Relaxed structures: PbTiO3

In PbTiO3 at 5 GPa, every Ti atom was replaced by Zr, Sn or Hf. Each began in the structure of PbTiO3, and the atoms and the lattice relaxed at 5 GPa within its symmetry.

PbZrO3 (I4/m), at 5 GPa, relaxed in r2SCAN (VASP):
{"group": "I4/m", "cell": {"a": 12.49, "c": 3.969}, "sites": [["O", "8h", 0.0261, 0.6063, 0], ["O", "8h", 0.0515, 0.2117, 0.5], ["O", "8h", 0.1719, 0.7048, 0.5], ["Pb", "8h", 0.152, 0.1583, 0], ["Zr", "8h", 0.0228, 0.6534, 0.5]]}

PbZrO3 (I4/m), at 5 GPa, relaxed in PBEsol (GPAW):
{"group": "I4/m", "cell": {"a": 12.325, "c": 3.937}, "sites": [["O", "8h", 0.0261, 0.6067, 0], ["O", "8h", 0.0506, 0.2072, 0.5], ["O", "8h", 0.1717, 0.7028, 0.5], ["Pb", "8h", 0.1524, 0.1554, 0], ["Zr", "8h", 0.0202, 0.6545, 0.5]]}

PbSnO3 (I4/m), at 5 GPa, relaxed in r2SCAN (VASP):
{"group": "I4/m", "cell": {"a": 12.485, "c": 3.931}, "sites": [["O", "8h", 0.0264, 0.601, 0], ["O", "8h", 0.0545, 0.2204, 0.5], ["O", "8h", 0.1727, 0.7104, 0.5], ["Pb", "8h", 0.1486, 0.1607, 0], ["Sn", "8h", 0.0289, 0.6492, 0.5]]}

PbSnO3 (I4/m), at 5 GPa, relaxed in PBEsol (GPAW):
{"group": "I4/m", "cell": {"a": 12.361, "c": 3.92}, "sites": [["O", "8h", 0.0281, 0.6015, 0], ["O", "8h", 0.0533, 0.2143, 0.5], ["O", "8h", 0.1729, 0.7094, 0.5], ["Pb", "8h", 0.1497, 0.1582, 0], ["Sn", "8h", 0.026, 0.6512, 0.5]]}

PbHfO3 (I4/m), at 5 GPa, relaxed in r2SCAN (VASP):
{"group": "I4/m", "cell": {"a": 12.461, "c": 3.931}, "sites": [["Hf", "8h", 0.0261, 0.651, 0.5], ["O", "8h", 0.0259, 0.6052, 0], ["O", "8h", 0.0504, 0.2165, 0.5], ["O", "8h", 0.1716, 0.7061, 0.5], ["Pb", "8h", 0.1499, 0.1592, 0]]}

PbHfO3 (I4/m), at 5 GPa, relaxed in PBEsol (GPAW):
{"group": "I4/m", "cell": {"a": 12.334, "c": 3.936}, "sites": [["Hf", "8h", 0.0219, 0.653, 0.5], ["O", "8h", 0.0253, 0.6058, 0], ["O", "8h", 0.0508, 0.2088, 0.5], ["O", "8h", 0.1722, 0.704, 0.5], ["Pb", "8h", 0.1512, 0.156, 0]]}
